Relaxed structures: Ba2Ir2BGe2

One point defect at a time was put into Ba2Ir2BGe2: B vacancy; Ge-on-B antisite; B-on-Ir antisite. The perfect cell has 28 atoms. Its lattice was held, and the atoms relaxed.

A neutral B vacancy in Ba2Ir2BGe2 (C2/m), 28-atom cell, relaxed in r2SCAN:
{"group": "C2/m", "cell": {"a": 15.727, "b": 8.656, "c": 11.866, "beta": 125.5}, "sites": [["B", "2b", 0, 0.5, 0], ["B", "4h", 0, 0.2543, 0.5], ["Ba", "4i", 0.1609, 0, 0.5574], ["Ba", "4i", 0.1616, 0.5, 0.5589], ["Ba", "8j", 0.1494, 0.2349, 0.0528], ["Ge", "4i", 0.1166, 0, 0.7903], ["Ge", "4i", 0.1202, 0.5, 0.7985], ["Ge", "8j", 0.114, 0.2557, 0.2977], ["Ir", "4i", 0.0294, 0.5, 0.1831], ["Ir", "4i", 0.0439, 0, 0.2271], ["Ir", "8j", 0.0383, 0.2526, 0.687]]}

A neutral B vacancy in Ba2Ir2BGe2 (C2/m), 28-atom cell, relaxed in PBEsol:
{"group": "C2/m", "cell": {"a": 15.529, "b": 8.601, "c": 11.753, "beta": 126.24}, "sites": [["B", "2b", 0, 0.5, 0], ["B", "4h", 0, 0.2537, 0.5], ["Ba", "4i", 0.1598, 0, 0.557], ["Ba", "4i", 0.1612, 0.5, 0.5603], ["Ba", "8j", 0.1488, 0.2342, 0.054], ["Ge", "4i", 0.1215, 0, 0.796], ["Ge", "4i", 0.1251, 0.5, 0.8048], ["Ge", "8j", 0.1177, 0.2558, 0.3023], ["Ir", "4i", 0.0297, 0.5, 0.1855], ["Ir", "4i", 0.0437, 0, 0.2257], ["Ir", "8j", 0.0394, 0.2526, 0.6901]]}

A neutral Ge-on-B antisite in Ba2Ir2BGe2 (C2/m), 28-atom cell, relaxed in r2SCAN:
{"group": "C2/m", "cell": {"a": 15.727, "b": 8.656, "c": 11.866, "beta": 125.5}, "sites": [["B", "2b", 0, 0.5, 0], ["B", "4h", 0, 0.2518, 0.5], ["Ba", "4i", 0.1606, 0, 0.5597], ["Ba", "4i", 0.1622, 0.5, 0.563], ["Ba", "8j", 0.1658, 0.2621, 0.0621], ["Ge", "2a", 0, 0, 0], ["Ge", "4i", 0.1151, 0.5, 0.795], ["Ge", "4i", 0.1164, 0, 0.7935], ["Ge", "8j", 0.1195, 0.2554, 0.3048], ["Ir", "4i", 0.0335, 0.5, 0.1854], ["Ir", "4i", 0.0412, 0, 0.216], ["Ir", "8j", 0.0328, 0.2512, 0.6846]]}

A neutral Ge-on-B antisite in Ba2Ir2BGe2 (C2/m), 28-atom cell, relaxed in PBEsol:
{"group": "C2/m", "cell": {"a": 15.529, "b": 8.601, "c": 11.753, "beta": 126.24}, "sites": [["B", "2b", 0, 0.5, 0], ["B", "4h", 0, 0.2516, 0.5], ["Ba", "4i", 0.16, 0, 0.5612], ["Ba", "4i", 0.1617, 0.5, 0.5643], ["Ba", "8j", 0.1656, 0.2624, 0.0631], ["Ge", "2a", 0, 0, 0], ["Ge", "4i", 0.1191, 0.5, 0.7998], ["Ge", "4i", 0.1194, 0, 0.7978], ["Ge", "8j", 0.1243, 0.2559, 0.3101], ["Ir", "4i", 0.0348, 0.5, 0.1884], ["Ir", "4i", 0.0439, 0, 0.2204], ["Ir", "8j", 0.0334, 0.2514, 0.6872]]}

A neutral B-on-Ir antisite in Ba2Ir2BGe2 (C2/m), 28-atom cell, relaxed in r2SCAN:
28
Lattice="0 -8.656 0 4.5747 -4.328 -6.3956 7.2915 4.328 6.4123" pbc="T T T"
Ba 3.844 -10.806 -4.33
Ba 3.844 -6.506 -4.33
Ba 6.785 -4.328 -2.118
Ba 6.532 -8.656 -2.013
Ge 3.558 -4.328 -1.601
Ge 9.424 -6.494 -1.482
Ge 9.424 -2.162 -1.482
Ge 3.215 -8.656 -0.835
Ir 4.176 -6.392 -0.498
Ir 4.176 -2.264 -0.498
Ir 9.909 -8.656 -0.392
Ir 10.002 -4.328 -0.4
B 6.044 -6.467 -0.03
B 0.022 -4.328 0.01
B 6.044 -2.189 -0.03
B 11.753 0 0.069
Ir 1.941 -4.328 0.326
Ir 7.91 -6.492 0.459
Ir 7.91 -2.164 0.459
B 1.433 0 0.543
Ge 2.425 -6.669 1.233
Ge 2.425 -1.987 1.233
Ge 8.435 -4.328 1.51
Ge 8.398 0 1.548
Ba 5.139 -4.328 2.014
Ba 5.2 0 2.052
Ba 8.079 -2.22 4.408
Ba 8.079 2.22 4.408

A neutral B-on-Ir antisite in Ba2Ir2BGe2 (C2/m), 28-atom cell, relaxed in PBEsol:
28
Lattice="0 -8.6013 0 4.565 -4.3007 -6.281 7.1877 4.3007 6.2341" pbc="T T T"
Ba 3.848 -10.72 -4.255
Ba 3.848 -6.483 -4.255
Ba 6.708 -4.301 -2.121
Ba 6.478 -8.601 -2.01
Ge 3.482 -4.301 -1.658
Ge 9.325 -6.456 -1.555
Ge 9.325 -2.145 -1.555
Ge 3.174 -8.601 -0.859
Ir 4.123 -6.345 -0.532
Ir 9.879 -4.301 -0.464
Ir 4.123 -2.257 -0.532
Ir 9.797 -8.601 -0.44
B 5.992 -6.423 -0.065
B 5.992 -2.178 -0.065
B 0.019 -4.301 -0.007
B 11.643 0 0.036
Ir 1.94 -4.301 0.31
Ir 7.86 -6.455 0.42
Ir 7.86 -2.146 0.42
B 1.434 0 0.588
Ge 2.415 -6.616 1.232
Ge 2.415 -1.986 1.232
Ge 8.357 -4.301 1.477
Ge 8.339 0 1.539
Ba 5.091 -4.301 1.935
Ba 5.148 0 1.972
Ba 7.962 -2.222 4.277
Ba 7.962 2.222 4.277
